Relaxed structures: WO3

The crystal structure of WO3 was changed from P6/mmm to Pm-3m or P4/nmm. The composition was held, and the atoms and the lattice relaxed within each structure's symmetry.

WO3 (P6/mmm), relaxed in r2SCAN+rVV10 (VASP):
{"group": "P6/mmm", "cell": {"a": 7.394, "c": 3.804}, "sites": [["O", "3g", 0, 0.5, 0.5], ["O", "6l", 0.2139, 0.4278, 0], ["W", "3f", 0, 0.5, 0]]}
